Relaxed structures: InGaAsSb

The As and Sb atoms of InGaAsSb were arranged in different patterns on the sites that they share. All patterns used one cell of 16 atoms with 8 of these sites, and the atoms and the lattice relaxed.

InGaAsSb (Ima2), relaxed in r2SCAN (VASP):
{"group": "Ima2", "cell": {"a": 8.631, "b": 8.644, "c": 12.32}, "sites": [["As", "4a", 0, 0, 0.6152], ["As", "4b", 0.25, 0.248, 0.885], ["Ga", "8c", 0.0086, 0.2403, 0.5], ["In", "4b", 0.25, 0.0065, 0.7448], ["In", "4b", 0.25, 0.0108, 0.2556], ["Sb", "4a", 0, 0, 0.1157], ["Sb", "4b", 0.25, 0.7496, 0.8837]]}

InGaAsSb (Ima2), relaxed in PBEsol (VASP):
{"group": "Ima2", "cell": {"a": 8.604, "b": 8.611, "c": 12.268}, "sites": [["As", "4a", 0, 0, 0.1156], ["As", "4b", 0.25, 0.7477, 0.8849], ["Ga", "8c", 0.0086, 0.7401, 0.5], ["In", "4b", 0.25, 0.5064, 0.745], ["In", "4b", 0.25, 0.5107, 0.2553], ["Sb", "4a", 0, 0, 0.6154], ["Sb", "4b", 0.25, 0.2496, 0.8838]]}

InGaAsSb (I-4m2), relaxed in r2SCAN (VASP):
{"group": "I-4m2", "cell": {"a": 8.639, "c": 12.324}, "sites": [["As", "8i", 0, 0.2499, 0.6153], ["Ga", "8g", 0.2402, 0.2402, 0.5], ["In", "2c", 0, 0.5, 0.25], ["In", "2d", 0, 0.5, 0.75], ["In", "4e", 0, 0, 0.2603], ["Sb", "8i", 0, 0.2488, 0.1155]]}

InGaAsSb (I-4m2), relaxed in PBEsol (VASP):
{"group": "I-4m2", "cell": {"a": 8.61, "c": 12.269}, "sites": [["As", "8i", 0, 0.2499, 0.1157], ["Ga", "8g", 0.2399, 0.2399, 0], ["In", "2c", 0, 0.5, 0.25], ["In", "2d", 0, 0.5, 0.75], ["In", "4e", 0, 0, 0.2403], ["Sb", "8i", 0, 0.2488, 0.6151]]}

InGaAsSb (Pm), relaxed in r2SCAN (VASP):
{"group": "Pm", "cell": {"a": 7.524, "b": 4.318, "c": 7.528, "beta": 109.87}, "sites": [["As", "1a", 0.1337, 0, 0.3648], ["As", "1b", 0.6158, 0.5, 0.3856], ["Ga", "1a", 0.0054, 0, 0.0141], ["Ga", "1a", 0.4939, 0, 0.4861], ["In", "1b", 0.5053, 0.5, 0.0159], ["In", "1b", 0.9955, 0.5, 0.4856], ["Sb", "1a", 0.634, 0, 0.8652], ["Sb", "1b", 0.1164, 0.5, 0.8826]]}

InGaAsSb (Pm), relaxed in PBEsol (VASP):
{"group": "Pm", "cell": {"a": 7.492, "b": 4.303, "c": 7.499, "beta": 109.82}, "sites": [["As", "1a", 0.1337, 0, 0.3652], ["As", "1b", 0.6161, 0.5, 0.3861], ["Ga", "1a", 0.0053, 0, 0.0141], ["Ga", "1a", 0.494, 0, 0.486], ["In", "1b", 0.5054, 0.5, 0.016], ["In", "1b", 0.9956, 0.5, 0.4856], ["Sb", "1a", 0.6337, 0, 0.8648], ["Sb", "1b", 0.1162, 0.5, 0.8822]]}
